Relaxed structures: Ti2SeS

Films of Ti2SeS with (100) faces were cut to different thicknesses. Each has the bulk's composition, and bare surfaces. Indices refer to the conventional cell of the ordered crystal (Imm2). On the hexagonal axes of the simpler crystal in which S and Se aren't told apart, (100) is of the type {11-20}. The in-plane lattice was held at the bulk's, and all atoms relaxed.

Ti2SeS (Imm2), relaxed in PBEsol (GPAW):
{"group": "Imm2", "cell": {"a": 3.296, "b": 6.56, "c": 5.711}, "sites": [["S", "2b", 0, 0.5, 0.9972], ["Se", "2a", 0, 0, 0.0041], ["Ti", "4d", 0, 0.244, 0.666]]}

The (100) surface of Ti2SeS (Imm2), 4.9 Å film, relaxed in PBEsol (GPAW):
12
Lattice="6.5603 0 0 0 5.711 0 0 0 16.2962" pbc="T T F"
Se 3.28 2.73 6.107
S 0 2.92 6.409
Ti 1.703 4.557 6.855
Ti 4.858 4.557 6.855
Se 0 0.173 8.148
S 3.28 0.165 8.148
Ti 1.653 2.2 8.148
Ti 4.908 2.2 8.148
Ti 1.703 4.557 9.441
Ti 4.858 4.557 9.441
S 0 2.92 9.887
Se 3.28 2.73 10.189

The (100) surface of Ti2SeS (Imm2), 6.6 Å film, relaxed in PBEsol (GPAW):
16
Lattice="6.5603 0 0 0 5.711 0 0 0 17.9443" pbc="T T F"
Se 3.28 2.765 6.121
S 0 2.921 6.429
Ti 1.694 4.541 6.919
Ti 4.866 4.541 6.919
Ti 1.626 2.02 8.105
Ti 4.934 2.02 8.105
Se 0 0.111 8.165
S 3.28 0.117 8.156
S 0 2.972 9.788
Se 3.28 2.966 9.779
Ti 1.654 4.876 9.84
Ti 4.906 4.876 9.84
Ti 1.586 1.686 11.026
Ti 4.974 1.686 11.026
S 3.28 0.066 11.516
Se 0 5.621 11.824

The (100) surface of Ti2SeS (Imm2), 8.2 Å film, relaxed in PBEsol (GPAW):
20
Lattice="6.5603 0 0 0 5.711 0 0 0 19.5924" pbc="T T F"
Se 3.28 2.698 6.137
S 0 2.89 6.437
Ti 1.708 4.506 6.893
Ti 4.852 4.506 6.893
Se 0 0.105 8.124
Ti 1.615 2.042 8.128
Ti 4.945 2.042 8.128
S 3.28 0.107 8.158
S 0 2.942 9.796
Se 3.28 2.908 9.796
Ti 1.666 4.831 9.796
Ti 4.894 4.831 9.796
S 3.28 0.107 11.434
Se 0 0.105 11.469
Ti 1.615 2.042 11.464
Ti 4.945 2.042 11.464
Ti 1.708 4.506 12.699
Ti 4.852 4.506 12.699
S 0 2.89 13.155
Se 3.28 2.698 13.455

The (100) surface of Ti2SeS (Imm2), 9.9 Å film, relaxed in PBEsol (GPAW):
24
Lattice="6.5603 0 0 0 5.711 0 0 0 21.2405" pbc="T T F"
Se 3.28 2.689 6.137
S 0 2.871 6.424
Ti 1.703 4.498 6.877
Ti 4.858 4.498 6.877
Se 0 0.09 8.123
S 3.28 0.094 8.149
Ti 1.617 2.024 8.122
Ti 4.944 2.024 8.122
S 0 2.934 9.807
Se 3.28 2.893 9.798
Ti 1.677 4.825 9.797
Ti 4.883 4.825 9.797
Se 0 0.038 11.442
S 3.28 0.079 11.434
Ti 1.603 1.969 11.444
Ti 4.957 1.969 11.444
S 0 2.95 13.092
Se 3.28 2.946 13.118
Ti 1.664 4.88 13.118
Ti 4.897 4.88 13.118
Ti 1.578 1.642 14.363
Ti 4.983 1.642 14.363
S 3.28 0.015 14.816
Se 0 5.545 15.103
